Relaxed structures: IrRhCoCu

In IrRhCoCu, every Rh atom was replaced by Al, Ni or Ag. Each began in the structure of IrRhCoCu, and the atoms and the lattice relaxed within its symmetry.

IrRhCoCu (P3m1), spin-polarized, relaxed in LDA (VASP):
{"group": "P3m1", "cell": {"a": 2.631, "c": 8.26}, "sites": [["Co", "1a", 0, 0, 0.2516], ["Cu", "1a", 0, 0, 0.748], ["Ir", "1b", "1/3", "2/3", 0.0083], ["Rh", "1b", "1/3", "2/3", 0.4921]]}

IrAlCoCu (P3m1), spin-polarized, relaxed in PBEsol (GPAW):
{"group": "P3m1", "cell": {"a": 2.672, "c": 8.137}, "sites": [["Al", "1b", "1/3", "2/3", 0.4913], ["Co", "1a", 0, 0, 0.2571], ["Cu", "1a", 0, 0, 0.7416], ["Ir", "1b", "1/3", "2/3", 0.01]]}

IrAlCoCu (P3m1), spin-polarized, relaxed in LDA (VASP):
{"group": "P3m1", "cell": {"a": 2.655, "c": 8.022}, "sites": [["Al", "1b", "1/3", "2/3", 0.4903], ["Co", "1a", 0, 0, 0.2582], ["Cu", "1a", 0, 0, 0.7405], ["Ir", "1b", "1/3", "2/3", 0.0111]]}

IrNiCoCu (P3m1), spin-polarized, relaxed in PBEsol (GPAW):
{"group": "P3m1", "cell": {"a": 2.596, "c": 8.194}, "sites": [["Co", "1a", 0, 0, 0.2606], ["Cu", "1a", 0, 0, 0.7385], ["Ir", "1b", "1/3", "2/3", 0.0079], ["Ni", "1b", "1/3", "2/3", 0.493]]}

IrNiCoCu (P3m1), spin-polarized, relaxed in LDA (VASP):
{"group": "P3m1", "cell": {"a": 2.581, "c": 8.064}, "sites": [["Co", "1a", 0, 0, 0.2618], ["Cu", "1a", 0, 0, 0.7371], ["Ir", "1b", "1/3", "2/3", 0.0082], ["Ni", "1b", "1/3", "2/3", 0.4929]]}

IrAgCoCu (P3m1), spin-polarized, relaxed in r2SCAN (VASP):
{"group": "P3m1", "cell": {"a": 2.698, "c": 8.716}, "sites": [["Ag", "1b", "1/3", "2/3", 0.5], ["Co", "1a", 0, 0, 0.2368], ["Cu", "1a", 0, 0, 0.7582], ["Ir", "1b", "1/3", "2/3", 0.005]]}

IrAgCoCu (P3m1), spin-polarized, relaxed in PBEsol (GPAW):
{"group": "P3m1", "cell": {"a": 2.678, "c": 8.623}, "sites": [["Ag", "1b", "1/3", "2/3", 0.4985], ["Co", "1a", 0, 0, 0.2377], ["Cu", "1a", 0, 0, 0.7574], ["Ir", "1b", "1/3", "2/3", 0.0063]]}

IrAgCoCu (P3m1), spin-polarized, relaxed in LDA (VASP):
{"group": "P3m1", "cell": {"a": 2.659, "c": 8.492}, "sites": [["Ag", "1b", "1/3", "2/3", 0.4981], ["Co", "1a", 0, 0, 0.2382], ["Cu", "1a", 0, 0, 0.7566], ["Ir", "1b", "1/3", "2/3", 0.0071]]}

IrAgCoCu (P3m1), held on the lattice of IrRhCoCu, spin-polarized, relaxed in r2SCAN (VASP):
{"group": "P3m1", "cell": {"a": 2.667, "c": 8.418}, "sites": [["Ag", "1b", "1/3", "2/3", 0.5002], ["Co", "1a", 0, 0, 0.2401], ["Cu", "1a", 0, 0, 0.7556], ["Ir", "1b", "1/3", "2/3", 0.0041]]}

IrAgCoCu (P3m1), held on the lattice of IrRhCoCu, spin-polarized, relaxed in PBEsol (GPAW):
{"group": "P3m1", "cell": {"a": 2.647, "c": 8.386}, "sites": [["Ag", "1b", "1/3", "2/3", 0.4989], ["Co", "1a", 0, 0, 0.2402], ["Cu", "1a", 0, 0, 0.7553], ["Ir", "1b", "1/3", "2/3", 0.0056]]}

IrAgCoCu (P3m1), held on the lattice of IrRhCoCu, spin-polarized, relaxed in LDA (VASP):
{"group": "P3m1", "cell": {"a": 2.631, "c": 8.259}, "sites": [["Ag", "1b", "1/3", "2/3", 0.4984], ["Co", "1a", 0, 0, 0.2403], ["Cu", "1a", 0, 0, 0.7547], ["Ir", "1b", "1/3", "2/3", 0.0066]]}
